Relaxed structures: Sc2ZrCo3

In Sc2ZrCo3, one Sc atom in 8 was replaced by Er, Hf or Ta. All runs used one cell of 24 atoms, in which the atoms and the lattice relaxed.

Sc2ZrCo3 (P4/mmm), spin-polarized, relaxed in PBEsol:
{"group": "P4/mmm", "cell": {"a": 3.106, "c": 9.32}, "sites": [["Co", "1d", 0.5, 0.5, 0.5], ["Co", "2h", 0.5, 0.5, 0.1614], ["Sc", "2g", 0, 0, 0.3371], ["Zr", "1a", 0, 0, 0]]}

Sc2ZrCo3 (P4/mmm), spin-polarized, relaxed in HSEsol:
{"group": "P4/mmm", "cell": {"a": 3.173, "c": 9.511}, "sites": [["Co", "1d", 0.5, 0.5, 0.5], ["Co", "2h", 0.5, 0.5, 0.1627], ["Sc", "2g", 0, 0, 0.3356], ["Zr", "1a", 0, 0, 0]]}

Hf substituting for Sc in Sc2ZrCo3 (P4/mmm), 1 in 8, spin-polarized, relaxed in r2SCAN:
{"group": "I4mm", "cell": {"a": 6.343, "c": 18.989}, "sites": [["Co", "8c", 0.2469, 0.2469, 0.082], ["Co", "8c", 0.247, 0.247, 0.2489], ["Co", "8c", 0.2497, 0.2497, 0.419], ["Hf", "2a", 0, 0, 0.1684], ["Sc", "2a", 0, 0, 0.3327], ["Sc", "2a", 0, 0, 0.6681], ["Sc", "2a", 0, 0, 0.8314], ["Sc", "4b", 0, 0.5, 0.1681], ["Sc", "4b", 0, 0.5, 0.3318], ["Zr", "2a", 0, 0, 0.5004], ["Zr", "2a", 0, 0, 0.9992], ["Zr", "4b", 0, 0.5, 0.4999]]}

Hf substituting for Sc in Sc2ZrCo3 (P4/mmm), 1 in 8, spin-polarized, relaxed in PBEsol:
{"group": "I4mm", "cell": {"a": 6.212, "c": 18.663}, "sites": [["Co", "8c", 0.2466, 0.2466, 0.0817], ["Co", "8c", 0.2471, 0.2471, 0.2489], ["Co", "8c", 0.2495, 0.2495, 0.4194], ["Hf", "2a", 0, 0, 0.1683], ["Sc", "2a", 0, 0, 0.333], ["Sc", "2a", 0, 0, 0.6681], ["Sc", "2a", 0, 0, 0.8314], ["Sc", "4b", 0, 0.5, 0.1681], ["Sc", "4b", 0, 0.5, 0.3318], ["Zr", "2a", 0, 0, 0.5005], ["Zr", "2a", 0, 0, 0.9989], ["Zr", "4b", 0, 0.5, 0.4999]]}

Hf substituting for Sc in Sc2ZrCo3 (P4/mmm), 1 in 8, spin-polarized, relaxed in r2SCAN+rVV10:
{"group": "I4mm", "cell": {"a": 6.319, "c": 18.925}, "sites": [["Co", "8c", 0.247, 0.247, 0.0822], ["Co", "8c", 0.247, 0.247, 0.249], ["Co", "8c", 0.2497, 0.2497, 0.4188], ["Hf", "2a", 0, 0, 0.1684], ["Sc", "2a", 0, 0, 0.3327], ["Sc", "2a", 0, 0, 0.6681], ["Sc", "2a", 0, 0, 0.8313], ["Sc", "4b", 0, 0.5, 0.1682], ["Sc", "4b", 0, 0.5, 0.3317], ["Zr", "2a", 0, 0, 0.5004], ["Zr", "2a", 0, 0, 0.9992], ["Zr", "4b", 0, 0.5, 0.4999]]}

Hf substituting for Sc in Sc2ZrCo3 (P4/mmm), 1 in 8, spin-polarized, relaxed in HSEsol:
{"group": "I4mm", "cell": {"a": 6.346, "c": 19.005}, "sites": [["Co", "8c", 0.2476, 0.2476, 0.0822], ["Co", "8c", 0.2477, 0.2477, 0.2491], ["Co", "8c", 0.2498, 0.2498, 0.4187], ["Hf", "2a", 0, 0, 0.1681], ["Sc", "2a", 0, 0, 0.3328], ["Sc", "2a", 0, 0, 0.6678], ["Sc", "2a", 0, 0, 0.8318], ["Sc", "4b", 0, 0.5, 0.1679], ["Sc", "4b", 0, 0.5, 0.3321], ["Zr", "2a", 0, 0, 0.5002], ["Zr", "2a", 0, 0, 0.9995], ["Zr", "4b", 0, 0.5, 0.4999]]}

Hf substituting for Sc in Sc2ZrCo3 (P4/mmm), 1 in 8, spin-polarized, relaxed in HSE06:
{"group": "I4mm", "cell": {"a": 6.439, "c": 19.276}, "sites": [["Co", "8c", 0.2476, 0.2476, 0.0821], ["Co", "8c", 0.2478, 0.2478, 0.2491], ["Co", "8c", 0.2498, 0.2498, 0.4188], ["Hf", "2a", 0, 0, 0.168], ["Sc", "2a", 0, 0, 0.3328], ["Sc", "2a", 0, 0, 0.6677], ["Sc", "2a", 0, 0, 0.8319], ["Sc", "4b", 0, 0.5, 0.1677], ["Sc", "4b", 0, 0.5, 0.3322], ["Zr", "2a", 0, 0, 0.5003], ["Zr", "2a", 0, 0, 0.9997], ["Zr", "4b", 0, 0.5, 0.5]]}

Ta substituting for Sc in Sc2ZrCo3 (P4/mmm), 1 in 8, spin-polarized, relaxed in r2SCAN:
{"group": "I4mm", "cell": {"a": 6.326, "c": 18.931}, "sites": [["Co", "8c", 0.2409, 0.2409, 0.2466], ["Co", "8c", 0.2415, 0.2415, 0.0843], ["Co", "8c", 0.2494, 0.2494, 0.4191], ["Sc", "2a", 0, 0, 0.3327], ["Sc", "2a", 0, 0, 0.6681], ["Sc", "2a", 0, 0, 0.8308], ["Sc", "4b", 0, 0.5, 0.1679], ["Sc", "4b", 0, 0.5, 0.3316], ["Ta", "2a", 0, 0, 0.1687], ["Zr", "2a", 0, 0, 0.5011], ["Zr", "2a", 0, 0, 0.9994], ["Zr", "4b", 0, 0.5, 0.0001]]}

Ta substituting for Sc in Sc2ZrCo3 (P4/mmm), 1 in 8, spin-polarized, relaxed in PBEsol:
{"group": "I4mm", "cell": {"a": 6.206, "c": 18.595}, "sites": [["Co", "8c", 0.2405, 0.2405, 0.0841], ["Co", "8c", 0.2408, 0.2408, 0.2467], ["Co", "8c", 0.2493, 0.2493, 0.4193], ["Sc", "2a", 0, 0, 0.333], ["Sc", "2a", 0, 0, 0.668], ["Sc", "2a", 0, 0, 0.8308], ["Sc", "4b", 0, 0.5, 0.1679], ["Sc", "4b", 0, 0.5, 0.3317], ["Ta", "2a", 0, 0, 0.1685], ["Zr", "2a", 0, 0, 0.5012], ["Zr", "2a", 0, 0, 0.9989], ["Zr", "4b", 0, 0.5, 0.0001]]}

Ta substituting for Sc in Sc2ZrCo3 (P4/mmm), 1 in 8, spin-polarized, relaxed in r2SCAN+rVV10:
{"group": "I4mm", "cell": {"a": 6.304, "c": 18.865}, "sites": [["Co", "8c", 0.241, 0.241, 0.2466], ["Co", "8c", 0.2417, 0.2417, 0.0844], ["Co", "8c", 0.2495, 0.2495, 0.4189], ["Sc", "2a", 0, 0, 0.3328], ["Sc", "2a", 0, 0, 0.6681], ["Sc", "2a", 0, 0, 0.8308], ["Sc", "4b", 0, 0.5, 0.168], ["Sc", "4b", 0, 0.5, 0.3316], ["Ta", "2a", 0, 0, 0.1688], ["Zr", "2a", 0, 0, 0.5011], ["Zr", "2a", 0, 0, 0.9993], ["Zr", "4b", 0, 0.5, 0.0001]]}

Ta substituting for Sc in Sc2ZrCo3 (P4/mmm), 1 in 8, spin-polarized, relaxed in HSEsol:
{"group": "I4mm", "cell": {"a": 6.322, "c": 18.95}, "sites": [["Co", "8c", 0.2424, 0.2424, 0.247], ["Co", "8c", 0.2429, 0.2429, 0.0842], ["Co", "8c", 0.2496, 0.2496, 0.4187], ["Sc", "2a", 0, 0, 0.3326], ["Sc", "2a", 0, 0, 0.6677], ["Sc", "2a", 0, 0, 0.8312], ["Sc", "4b", 0, 0.5, 0.1677], ["Sc", "4b", 0, 0.5, 0.332], ["Ta", "2a", 0, 0, 0.1686], ["Zr", "2a", 0, 0, 0.0001], ["Zr", "2a", 0, 0, 0.5006], ["Zr", "4b", 0, 0.5, 0.0001]]}

Ta substituting for Sc in Sc2ZrCo3 (P4/mmm), 1 in 8, spin-polarized, relaxed in HSE06:
{"group": "I4mm", "cell": {"a": 6.409, "c": 19.232}, "sites": [["Co", "8c", 0.2425, 0.2425, 0.247], ["Co", "8c", 0.2428, 0.2428, 0.0841], ["Co", "8c", 0.2495, 0.2495, 0.4188], ["Sc", "2a", 0, 0, 0.3326], ["Sc", "2a", 0, 0, 0.6676], ["Sc", "2a", 0, 0, 0.8312], ["Sc", "4b", 0, 0.5, 0.1675], ["Sc", "4b", 0, 0.5, 0.3321], ["Ta", "2a", 0, 0, 0.1685], ["Zr", "2a", 0, 0, 0.0001], ["Zr", "2a", 0, 0, 0.5008], ["Zr", "4b", 0, 0.5, 0.0001]]}
